Monoclinic Sm4O4SSe from first principles

The starting structure is that of Sm2O2Se (P-3m1), with half of the Se replaced by S in one ordered arrangement.

We optimised the atoms and lattice with plane-wave PBE, keeping the symmetry. We then ran the hybrid HSE06 on the result. For comparison we relaxed it with the machine-learned potential SevenNet-0+D3(BJ).

Computing times, on virtual CPUs of a shared Intel Xeon (Granite Rapids) server
Method | k-points | One run
PBE | 4×7×4 | 2.4 min on 6 CPUs
HSE06 | 2×4×2 | 8 min on 4 CPUs
SevenNet-0+D3(BJ) | n/a | under 1 s on 1 CPU
One run is the wall time to compute the 10-atom cell from scratch, at fixed geometry with those k-points, plus any analysis of its bands, orbitals and charges, which differs between methods.

The formation energy's elemental references include the S8 molecule. PBE: Without U the 4f levels lie too near the Fermi level. HSE06: An open 4f shell can settle in one of several states, which need not be the lowest. Bulk Sm4O4SSe was computed with parallel spins. At its relaxed geometry under PBE, one antiparallel start ends about 70 meV per magnetic atom higher, and no other order was tried.

The crystal is monoclinic, P2/m (No. 10), with a = 6.812 Å, b = 3.929 Å, c = 6.855 Å, β = 90.1°. Its sites are O 2m (0.333, 0, 0.372), 2n (0.166, 1/2, 0.625); S 1a (0, 0, 0); Se 1e (1/2, 1/2, 0); Sm 2m (0.670, 0, 0.291), 2n (0.163, 1/2, 0.283).

At 0 K, SevenNet-0+D3(BJ) finds no imaginary vibration in a supercell of 80 atoms.

Property | PBE | HSE06 | SevenNet-0+D3(BJ)
Band gap (eV) | 0.00 | 1.80 | n/a
Formation energy (eV/atom) | −2.737 | n/a | −3.211
Spin moment per atom (μB) | 2.00 | 2.00 | n/a
Volume per atom (Å³) | 18.35 | n/a | 18.04
Bulk modulus (GPa) | n/a | n/a | 115

It has no band gap in PBE. r2SCAN in a DFT program has no result, as it didn't converge within the allowed steps.